Relaxed structures: Sb

Films of Sb with (10-11) faces were cut to different thicknesses. Each has the bulk's composition, and bare surfaces. The in-plane lattice was held at the bulk's, and all atoms relaxed.

The (10-11) surface of Sb (R-3m), 3.6 Å film, relaxed in PBE (Quantum ESPRESSO):
2
Lattice="4.3801 0 0 -2.19 4.0458 0 0 0 14.6805" pbc="T T F"
Sb 2.19 3.902 6.59
Sb 0 2.533 8.091

The (10-11) surface of Sb (R-3m), 7.2 Å film, relaxed in PBE (Quantum ESPRESSO):
4
Lattice="4.3801 0 0 -2.19 4.0458 0 0 0 18.2815" pbc="T T F"
Sb 2.19 3.884 6.523
Sb 0 2.515 7.989
Sb 2.19 1.068 10.293
Sb 2.19 3.745 11.758

The (10-11) surface of Sb (R-3m), 14.4 Å film, relaxed in PBE (Quantum ESPRESSO):
8
Lattice="4.3801 0 0 -2.19 4.0458 0 0 0 25.4835" pbc="T T F"
Sb 2.19 3.906 6.391
Sb 0 2.553 7.859
Sb 2.19 1.05 10.15
Sb 2.19 3.751 11.611
Sb 0 2.221 13.872
Sb 2.19 0.877 15.333
Sb 2.19 3.419 17.624
Sb 0 2.066 19.092
